Relaxed structures: SrAl2Si2

One point defect at a time was put into SrAl2Si2: Si vacancy; Al-on-Si antisite; Sr interstitial. The perfect cell has 30 atoms. Its lattice was held, and the atoms relaxed.

A neutral Si vacancy in SrAl2Si2 (P-3m1), 30-atom cell, relaxed in PBEsol (VASP):
{"group": "P31m", "cell": {"a": 7.236, "c": 14.657}, "sites": [["Al", "1a", 0, 0, 0.1986], ["Al", "1a", 0, 0, 0.6857], ["Al", "2b", "1/3", "2/3", 0.1896], ["Al", "2b", "1/3", "2/3", 0.6843], ["Al", "3c", 0, 0.6674, 0.8121], ["Al", "3c", 0, 0.6702, 0.3126], ["Si", "1a", 0, 0, 0.8619], ["Si", "2b", "1/3", "2/3", 0.3634], ["Si", "2b", "1/3", "2/3", 0.8606], ["Si", "3c", 0, 0.6683, 0.6352], ["Si", "3c", 0, 0.6722, 0.1395], ["Sr", "3c", 0, 0.334, 0.9982], ["Sr", "3c", 0, 0.3398, 0.5008]]}

A neutral Al-on-Si antisite in SrAl2Si2 (P-3m1), 30-atom cell, relaxed in PBEsol (VASP):
{"group": "P31m", "cell": {"a": 7.236, "c": 14.657}, "sites": [["Al", "1a", 0, 0, 0.1863], ["Al", "1a", 0, 0, 0.3684], ["Al", "1a", 0, 0, 0.6863], ["Al", "2b", "1/3", "2/3", 0.1869], ["Al", "2b", "1/3", "2/3", 0.6874], ["Al", "3c", 0, 0.6612, 0.3113], ["Al", "3c", 0, 0.6662, 0.814], ["Si", "1a", 0, 0, 0.8627], ["Si", "2b", "1/3", "2/3", 0.3625], ["Si", "2b", "1/3", "2/3", 0.8635], ["Si", "3c", 0, 0.6663, 0.1346], ["Si", "3c", 0, 0.6673, 0.6379], ["Sr", "3c", 0, 0.3319, 0.9986], ["Sr", "3c", 0, 0.3396, 0.5022]]}

A neutral Sr interstitial in SrAl2Si2 (P-3m1), 30-atom cell, relaxed in PBEsol (VASP):
{"group": "P-31m", "cell": {"a": 7.236, "c": 14.657}, "sites": [["Al", "6k", 0, 0.3329, 0.5633], ["Al", "6k", 0, 0.3609, 0.069], ["Si", "6k", 0, 0.3256, 0.8855], ["Si", "6k", 0, 0.334, 0.3883], ["Sr", "1a", 0, 0, 0], ["Sr", "2e", 0, 0, 0.2591], ["Sr", "4h", "1/3", "2/3", 0.2545]]}
